Crystal record: NbVRuC (P-3m1)

NbVRuC was built from TiVRuC (P-3m1; itself made from TiTaAlC by substitution) by replacing Ti by Nb.

r2SCAN: meta-GGA DFT (our DFT code), gave the structure
PBEsol: plane-wave DFT (our DFT code), relaxed for itself
MACE-MPA-0: machine-learned potential, relaxed for itself

Computing times, on virtual CPUs of a shared Intel Xeon server
Method | k-points | One run
r2SCAN (our DFT code) | 14×14×3 | 88 s on 1 CPU
PBEsol (our DFT code) | 14×14×3 | 49 s on 1 CPU
rMS-RPBEl (VASP) | 14×14×3 | not given
MACE-MPA-0 | n/a | under 1 s on 1 CPU
One run is the wall time to compute the 8-atom cell from scratch, at fixed geometry with those k-points, plus any analysis of its bands, orbitals and charges, which differs between methods.

The formation energy's elemental references include diamond-cubic C. The resistivity is only the part that phonons cause in a perfect, ordered crystal, by the Boltzmann equation with harmonic phonons and no thermal expansion. In tests, half of 74 compounds measured 1.1 to 2 times r2SCAN's value, or 1.2 to 2.1 times PBEsol's, in part from their defects. A quarter measured more, carbides often several times as much, and a few about a third less than was computed. With a mean free path under about 3 nm a real metal's resistivity begins to saturate. That is left out, and may be why PBEsol puts titanium's and vanadium's about 25% high. Vanadium's is 60% high in r2SCAN, which makes its coupling too strong. The mean over directions is the inverse of the mean conductivity, and is near a polycrystal's value.

Method | Formation energy (eV/atom) | Volume per atom (Å³) | Resistivity from phonons at 300 K (mean over directions), in μΩ cm | Bulk modulus (GPa)
r2SCAN | −0.393 | 12.60 | 59.6 | n/a
PBEsol | −0.353 | 12.35 | 43.0 | 262
MACE-MPA-0 | −0.365 | 12.87 | n/a | 223

It has no band gap in r2SCAN, and the states at the Fermi level are mainly V d, Ru d and Nb d.

At 0 K, r2SCAN finds no imaginary vibration in a supercell of 400 atoms.

Trigonal, P-3m1 (No. 164), with a = 2.968 Å, c = 13.215 Å
C 1b (0, 0, 1/2), 1a (0, 0, 0)
Nb 2d (1/3, 2/3, 0.0981)
V 2d (1/3, 2/3, 0.4153)
Ru 2d (2/3, 1/3, 0.2627)